Computed properties of MoV2C (Cmcm)

MoV2C was built from TaV2C (Cmcm) by replacing Ta by Mo.

Structure relaxed by r2SCAN in the program VASP. Relaxed separately: the machine-learned potential MACE-MPA-0.

Computing times, on virtual CPUs of a shared Intel Xeon server
Method | k-points | One run
r2SCAN (VASP) | 12×12×5 | not given
r2SCAN (GPAW) | 12×12×5 | 5.3 min on 8 CPUs
MACE-MPA-0 | n/a | under 1 s on 1 CPU
One run is the wall time to compute the 8-atom cell from scratch, at fixed geometry with those k-points, plus any analysis of its bands, orbitals and charges, which differs between methods.

The formation energy's elemental references include diamond-cubic C. The density of states is a broadened average over interpolated bands, and can be 20% or more from the value at the Fermi level itself.

The crystal is orthorhombic, Cmcm (No. 63), with a = 3.039 Å, b = 8.720 Å, c = 6.811 Å. Its sites are C 4c (0, 0.240, 1/4); V 8f (0, 0.653, 0.057); Mo 4c (0, 0.047, 3/4).

Method | Formation energy (eV/atom) | Volume per atom (Å³) | Bulk modulus (GPa) | Density of states at E_F (states/eV per atom)
r2SCAN | −0.340 | 11.28 | n/a | 0.45
MACE-MPA-0 | −0.217 | 11.42 | 251 | n/a

It has no band gap in r2SCAN, and the states at the Fermi level are mainly V d and Mo d.

At 0 K, MACE-MPA-0 finds no imaginary vibration in a supercell of 64 atoms.